Crystal record: ZrTaAu8 (Cmmm)

This crystal was built from TaAu4 (I4/mmm) by replacing 50% of the Ta by Zr in an ordered pattern.

Method
r2SCAN: meta-GGA DFT (our DFT code), gave the structure
HSE06: hybrid DFT (our DFT code), relaxed for itself
PBEsol: plane-wave DFT (our DFT code), relaxed for itself
PET-OMAD-S: machine-learned potential, relaxed for itself

Computing times, on virtual CPUs of a shared AMD EPYC server
Method | k-points | One run
r2SCAN (our DFT code) | 8×8×8 | 95 s on 2 CPUs
PBEsol (our DFT code) | 8×8×8 | 1.9 min on 1 CPU
SCAN+rVV10 (VASP) | 8×8×8 | not given
r2SCAN+D3(BJ)-ATM (our DFT code) | 8×8×8 | 83 s on 1 CPU
HSE06 (our DFT code) | 8×8×8 | 70 s on 16 CPUs
HSEsol (our DFT code) | 8×8×8 | 96 s on 16 CPUs
PET-OMAD-S | n/a | under 1 s on 1 CPU
One run is the wall time to compute the 10-atom cell from scratch, at fixed geometry with those k-points, plus any analysis of its bands, orbitals and charges, which differs between methods.

r2SCAN: This metal's shear constants change too much with the k-mesh or smearing to give. HSE06 tends to make a metal's bands too wide and its moments too large, so a GGA is often nearer to measurement. The density of states is a broadened average over interpolated bands, and can be 20% or more from the value at the Fermi level itself.

Structure
The crystal is orthorhombic (Cmmm). Its primitive cell in extended XYZ format, in Å:
10
Lattice="-3.0212 3.0212 0 -3.0219 -3.0219 0 -1.5109 -1.5109 9.8311" pbc="T T T"
Zr 0 0 0
Ta -3.022 0 0
Au -3.022 -3.022 3.951
Au -3.022 0 3.931
Au -4.532 -1.511 5.9
Au -1.511 -1.511 5.88
Au -3.022 -3.022 7.891
Au -3.022 0 7.887
Au -4.532 -1.511 1.944
Au -1.511 -1.511 1.94

Stability
At 0 K, PBEsol finds no imaginary vibration at the zone centre.

Properties
Property | r2SCAN | HSE06 | PBEsol | PET-OMAD-S
Formation energy (eV/atom) | −0.158 | −0.128 | −0.166 | −0.178
Volume per atom (Å³) | 17.95 | 17.94 | 17.42 | 17.36
Bulk modulus (GPa) | 152 | n/a | 170 | 161
Density of states within 0.4 eV of E_F (states/eV per atom) | 0.49 | 0.42 | 0.51 | n/a

It has no band gap in r2SCAN. It has none in HSE06 or HSEsol either.